Relaxed structures: PbFCl

Films of PbFCl with (100) faces were cut to different thicknesses. Each has the bulk's composition, and bare surfaces. The in-plane lattice was held at the bulk's, and all atoms relaxed.

The (100) surface of PbFCl (P4/nmm), 4.1 Å film, relaxed in PBEsol (GPAW):
6
Lattice="7.1858 0 0 0 4.0613 0 0 0 15.0307" pbc="T T F"
Cl 4.631 2.031 6.263
F 0.219 0 6.545
Pb 1.587 2.031 7.079
Pb 5.599 0 7.952
F 6.967 2.031 8.486
Cl 2.555 0 8.768
